Fe4Zr2Ge5 (Ibam)

The starting structure is that of Cr4Zr2Si5 (Ibam), with Cr replaced by Fe, and Si replaced by Ge.

VASP relaxed the atoms and the lattice in PBE, with PBE PAW potentials (Fe_pv, Ge_d, Zr_sv), a 520 eV cutoff, Gaussian smearing of 0.1 eV and 5×5×5 k-points along the computed cell's own vectors. The spins are collinear and spin–orbit coupling is left out, so no moment has an orbital part. An atom's moment is the part within a sphere round it, so the atoms' moments needn't add up to the cell's. In a test, such moments on V to Ni lay typically 0.2 to 0.4 μB from measured ordered moments. In a test, a search of spin orders like the one below ended with antiparallel spins for three in four known antiferromagnets, and with parallel ones for seven in eight ferromagnets.

Computing times, on virtual CPUs of a shared server
Method | k-points | Work | Runs | Total CPU time
PBE (VASP) | 5×5×5 | 1 cell of 22 atoms, relaxed | 5 | 11 h
A total includes any relaxation, mostly from another method's geometry, and further runs for band edges, spin states, other properties or references, whose cells and meshes can differ.

The PBE formation energy is against the pure elements, each relaxed by the same method, and has no fitted corrections. In a test on known compounds, such values lay typically 0.05 eV per atom from measured enthalpies, and over 0.18 in one case of ten. It doesn't show whether the crystal is stable against other compounds.

The crystal is orthorhombic (Ibam). Its 22-atom cell in fractional coordinates:
a, b, c = 5.242, 7.735, 9.376 Å; α, β, γ = 114.36°, 73.77°, 90°
Fe 0.5556 0.6944 0.3887
Fe 0.9444 0.3056 0.6113
Fe 0.4407 0.3094 0.1186
Fe 0.5593 0.6906 0.8814
Fe 0.0593 0.1908 0.8814
Fe 0.9407 0.8092 0.1186
Fe 0.4444 0.3056 0.6113
Fe 0.0556 0.6944 0.3887
Ge 0.25 0 0
Ge 0.75 0 0
Ge 0.2915 0.4177 0.417
Ge 0.7085 0.5823 0.583
Ge 0.0684 0.5067 0.8631
Ge 0.9316 0.4933 0.1369
Ge 0.4316 0.6435 0.1369
Ge 0.5684 0.3565 0.8631
Ge 0.7915 0.9993 0.417
Ge 0.2085 0.0007 0.583
Zr 0.1422 0.7388 0.7157
Zr 0.8578 0.2612 0.2843
Zr 0.3578 0.0231 0.2843
Zr 0.6422 0.9769 0.7157

Spin moments in μB, in the same order of atoms:
PBE: 2.17 2.17 1.93 1.93 1.93 1.93 2.17 2.17 −0.04 −0.04 −0.03 −0.03 −0.05 −0.05 −0.05 −0.05 −0.03 −0.03 0.12 0.12 0.12 0.12

Property | Method and value
Net spin moment of the 22-atom cell | PBE gives 16.34 μB
Formation energy | PBE gives −0.324 eV/atom
Volume | PBE gives 14.98 Å³ per atom

In PBE the state given has parallel spins, and no gap or one of under 0.1 eV. Its spins started with sizes of 3 μB on Fe. The crystal was first relaxed from a start with parallel spins, and two other patterns of signs were then tried at that geometry. The first state is the one given. The nearest other had antiparallel spins that don't cancel, with a net moment of 12.85 μB for this cell, and lay 30 meV per atom of Fe above it. An order that wasn't tried may lie lower. The relaxation kept the symmetry of the atoms and their starting spins. Any distortions of under 0.02 Å were then averaged out.